Relaxed structures: Au12AgZn3

One point defect at a time was put into Au12AgZn3: Au vacancy (site 4 of 5); Ag interstitial; Au interstitial. The perfect cell has 32 atoms. Its lattice was held, and the atoms relaxed.

Au12AgZn3 (P4/mmm), relaxed in r2SCAN+rVV10:
{"group": "P4/mmm", "cell": {"a": 4.076, "c": 15.939}, "sites": [["Ag", "1a", 0, 0, 0], ["Au", "1c", 0.5, 0.5, 0], ["Au", "1d", 0.5, 0.5, 0.5], ["Au", "2h", 0.5, 0.5, 0.2527], ["Au", "4i", 0, 0.5, 0.1291], ["Au", "4i", 0, 0.5, 0.3761], ["Zn", "1b", 0, 0, 0.5], ["Zn", "2g", 0, 0, 0.2492]]}

A neutral Au vacancy (site 4 of 5) in Au12AgZn3 (P4/mmm), 32-atom cell, relaxed in r2SCAN:
31
Lattice="-4.0978 4.0978 0 -4.0978 -4.0978 0 0 -4.0978 16.0391" pbc="T T T"
Ag -4.098 -4.032 0.098
Ag -4.098 -0.066 0.098
Au -6.118 2.049 0.072
Au -2.078 2.049 0.072
Au -6.147 0 2.069
Au -2.049 0 2.069
Au -4.098 2.049 2.184
Zn -4.098 -4.096 3.921
Zn -4.098 -0.002 3.921
Au -5.849 -2.049 3.959
Au -2.346 -2.049 3.959
Au -4.098 2.049 5.805
Au -6.147 0 5.945
Au -2.049 0 5.945
Au -4.098 -2.049 6.205
Zn -4.098 -4.112 7.991
Au -6.279 -2.049 7.985
Au -1.917 -2.049 7.985
Zn -4.098 0.015 7.991
Au -4.098 -2.049 9.93
Au -6.147 -4.098 10.004
Au -2.049 -4.098 10.004
Au -4.098 -6.147 10.067
Au -6.133 -2.049 12.002
Au -2.062 -2.049 12.002
Zn -4.098 -4.103 12.068
Zn -4.098 0.005 12.068
Au -4.098 -6.147 14.016
Au -6.147 -4.098 14.045
Au -2.049 -4.098 14.045
Au -4.098 -2.049 13.955

A neutral Au vacancy (site 4 of 5) in Au12AgZn3 (P4/mmm), 32-atom cell, relaxed in PBEsol:
31
Lattice="-4.074 4.074 0 -4.074 -4.074 0 0 -4.074 15.7975" pbc="T T T"
Ag -4.074 -4.012 0.089
Ag -4.074 -0.062 0.089
Au -6.089 2.037 0.064
Au -2.059 2.037 0.064
Au -6.111 0 2.026
Au -2.037 0 2.026
Au -4.074 2.037 2.117
Zn -4.074 -4.046 3.859
Au -5.91 -2.037 3.902
Au -2.238 -2.037 3.902
Zn -4.074 -0.028 3.859
Au -4.074 2.037 5.791
Au -6.111 0 5.864
Au -2.037 0 5.864
Au -4.074 -2.037 6.023
Zn -4.074 -4.087 7.867
Au -6.18 -2.037 7.87
Au -1.968 -2.037 7.87
Zn -4.074 0.013 7.867
Au -4.074 -2.037 9.818
Au -4.074 -6.111 9.887
Au -6.111 -4.074 9.861
Au -2.037 -4.074 9.861
Au -6.108 -2.037 11.83
Au -2.04 -2.037 11.83
Zn -4.074 -4.074 11.89
Zn -4.074 0 11.89
Au -4.074 -6.111 13.814
Au -6.111 -4.074 13.833
Au -2.037 -4.074 13.833
Au -4.074 -2.037 13.772

A neutral Ag interstitial in Au12AgZn3 (P4/mmm), 32-atom cell, relaxed in r2SCAN:
33
Lattice="-4.0978 4.0978 0 -4.0978 -4.0978 0 0 -4.0978 16.0391" pbc="T T T"
Ag -4.112 -0.137 0.089
Au -6.102 1.832 0.174
Au -2.121 1.832 0.174
Ag -4.112 3.806 0.225
Au -4.112 -2.176 1.997
Au -6.118 -0.125 2.176
Au -2.105 -0.125 2.176
Au -4.112 1.9 2.319
Zn -4.112 -4.083 3.878
Au -5.911 -2.107 4.092
Au -2.313 -2.107 4.092
Zn -4.112 -0.095 4.101
Au -4.112 2.175 5.592
Au -6.235 0.002 6.018
Au -1.988 0.002 6.018
Au -4.112 -1.995 6.286
Zn -4.112 0.474 7.411
Zn -4.112 -4.192 7.87
Au -6.264 -2.041 8.056
Au -1.959 -2.041 8.056
Au -4.112 -0.912 9.396
Au -5.677 -4.068 9.972
Au -2.546 -4.068 9.972
Au -4.112 -6.436 10.093
Zn -4.112 -2.45 11.208
Au -6.362 -2.477 12.229
Au -1.861 -2.477 12.229
Zn -4.112 -0.197 12.252
Ag -4.112 -4.59 12.379
Au -4.112 -2.273 14.044
Au -6.206 -4.408 14.226
Au -2.017 -4.408 14.226
Au -4.112 -6.474 14.371

A neutral Ag interstitial in Au12AgZn3 (P4/mmm), 32-atom cell, relaxed in PBEsol:
33
Lattice="-4.074 4.074 0 -4.074 -4.074 0 0 -4.074 15.7975" pbc="T T T"
Ag -4.088 -0.121 0.082
Au -6.057 1.843 0.168
Au -2.119 1.843 0.168
Ag -4.088 3.804 0.225
Au -4.088 -2.148 1.964
Au -6.084 -0.118 2.132
Au -2.091 -0.118 2.132
Au -4.088 1.896 2.281
Zn -4.088 -4.047 3.833
Au -5.899 -2.1 4.022
Au -2.276 -2.1 4.022
Zn -4.088 -0.102 4.045
Au -4.088 2.164 5.529
Au -6.208 -0.014 5.924
Au -1.967 -0.014 5.924
Au -4.088 -1.998 6.171
Zn -4.088 0.442 7.281
Zn -4.088 -4.144 7.808
Au -6.235 -2.065 7.928
Au -1.941 -2.065 7.928
Au -4.088 -0.971 9.208
Au -4.088 -6.439 9.927
Au -5.693 -4.108 9.88
Au -2.482 -4.108 9.88
Zn -4.088 -2.468 11.02
Au -6.32 -2.402 12.041
Au -1.856 -2.402 12.041
Zn -4.088 -0.179 12.026
Ag -4.088 -4.543 12.224
Au -4.088 -2.234 13.834
Au -6.182 -4.346 14.005
Au -1.994 -4.346 14.005
Au -4.088 -6.416 14.167
